Relaxed structures: CaGe2O5

Biaxial strain was applied to CaGe2O5 in the (001) plane. Positive strain is tensile. The atoms and the rest of the lattice relaxed, so that the only stress is the imposed one.

CaGe2O5 (C2/c), -2% biaxial strain in the (001) plane, relaxed in r2SCAN:
{"group": "C2/c", "cell": {"a": 6.427, "b": 8.611, "c": 6.91, "beta": 111.94}, "sites": [["Ca", "4e", 0, 0.3307, 0.75], ["Ge", "4a", 0, 0, 0], ["Ge", "4e", 0, 0.3147, 0.25], ["O", "4e", 0, 0.0686, 0.75], ["O", "8f", 0.1085, 0.202, 0.1005], ["O", "8f", 0.1914, 0.4384, 0.4313]]}

CaGe2O5 (C2/c), -2% biaxial strain in the (001) plane, relaxed in PBEsol:
{"group": "C2/c", "cell": {"a": 6.431, "b": 8.62, "c": 6.921, "beta": 112.02}, "sites": [["Ca", "4e", 0, 0.3312, 0.75], ["Ge", "4a", 0, 0, 0], ["Ge", "4e", 0, 0.3147, 0.25], ["O", "4e", 0, 0.0707, 0.75], ["O", "8f", 0.1103, 0.2025, 0.1002], ["O", "8f", 0.1904, 0.4394, 0.4334]]}

CaGe2O5 (C2/c), -1% biaxial strain in the (001) plane, relaxed in r2SCAN:
{"group": "C2/c", "cell": {"a": 6.493, "b": 8.699, "c": 6.897, "beta": 112.57}, "sites": [["Ca", "4e", 0, 0.3299, 0.25], ["Ge", "4a", 0, 0, 0], ["Ge", "4e", 0, 0.3148, 0.75], ["O", "4e", 0, 0.0688, 0.25], ["O", "8f", 0.107, 0.2019, 0.6012], ["O", "8f", 0.1924, 0.4392, 0.929]]}

CaGe2O5 (C2/c), -1% biaxial strain in the (001) plane, relaxed in PBEsol:
{"group": "C2/c", "cell": {"a": 6.497, "b": 8.708, "c": 6.908, "beta": 112.66}, "sites": [["Ca", "4e", 0, 0.3304, 0.75], ["Ge", "4a", 0, 0, 0], ["Ge", "4e", 0, 0.3148, 0.25], ["O", "4e", 0, 0.071, 0.75], ["O", "8f", 0.1088, 0.2024, 0.1008], ["O", "8f", 0.1914, 0.4403, 0.4311]]}

CaGe2O5 (C2/c), +1% biaxial strain in the (001) plane, relaxed in r2SCAN:
{"group": "C2/c", "cell": {"a": 6.624, "b": 8.875, "c": 6.877, "beta": 113.86}, "sites": [["Ca", "4e", 0, 0.3282, 0.75], ["Ge", "4a", 0, 0, 0], ["Ge", "4e", 0, 0.3153, 0.25], ["O", "4e", 0, 0.069, 0.75], ["O", "8f", 0.1039, 0.2021, 0.1022], ["O", "8f", 0.1945, 0.4409, 0.4239]]}

CaGe2O5 (C2/c), +1% biaxial strain in the (001) plane, relaxed in PBEsol:
{"group": "C2/c", "cell": {"a": 6.628, "b": 8.883, "c": 6.888, "beta": 113.97}, "sites": [["Ca", "4e", 0, 0.3285, 0.75], ["Ge", "4a", 0, 0, 0], ["Ge", "4e", 0, 0.3154, 0.25], ["O", "4e", 0, 0.0712, 0.75], ["O", "8f", 0.1056, 0.2026, 0.1018], ["O", "8f", 0.1936, 0.4422, 0.426]]}

CaGe2O5 (C2/c), +2% biaxial strain in the (001) plane, relaxed in r2SCAN:
{"group": "C2/c", "cell": {"a": 6.69, "b": 8.963, "c": 6.869, "beta": 114.52}, "sites": [["Ca", "4e", 0, 0.3272, 0.75], ["Ge", "4a", 0, 0, 0], ["Ge", "4e", 0, 0.3157, 0.25], ["O", "4e", 0, 0.069, 0.75], ["O", "8f", 0.1022, 0.2024, 0.1026], ["O", "8f", 0.1956, 0.4418, 0.421]]}

CaGe2O5 (C2/c), +2% biaxial strain in the (001) plane, relaxed in PBEsol:
{"group": "C2/c", "cell": {"a": 6.694, "b": 8.971, "c": 6.88, "beta": 114.64}, "sites": [["Ca", "4e", 0, 0.3275, 0.75], ["Ge", "4a", 0, 0, 0], ["Ge", "4e", 0, 0.3158, 0.25], ["O", "4e", 0, 0.0713, 0.75], ["O", "8f", 0.1038, 0.2029, 0.1022], ["O", "8f", 0.1947, 0.4432, 0.423]]}

CaGe2O5 (C2/c), +2% biaxial strain in the (001) plane, other dimensions held, relaxed in r2SCAN:
{"group": "C2/c", "cell": {"a": 6.69, "b": 8.963, "c": 6.908, "beta": 113.63}, "sites": [["Ca", "4e", 0, 0.3269, 0.25], ["Ge", "4a", 0, 0, 0], ["Ge", "4e", 0, 0.3163, 0.75], ["O", "4e", 0, 0.068, 0.25], ["O", "8f", 0.101, 0.2024, 0.6011], ["O", "8f", 0.1945, 0.4418, 0.9198]]}

CaGe2O5 (C2/c), +2% biaxial strain in the (001) plane, other dimensions held, relaxed in PBEsol:
{"group": "C2/c", "cell": {"a": 6.693, "b": 8.971, "c": 6.919, "beta": 113.73}, "sites": [["Ca", "4e", 0, 0.3271, 0.75], ["Ge", "4a", 0, 0, 0], ["Ge", "4e", 0, 0.3165, 0.25], ["O", "4e", 0, 0.0702, 0.75], ["O", "8f", 0.1026, 0.203, 0.1007], ["O", "8f", 0.1936, 0.4434, 0.4216]]}
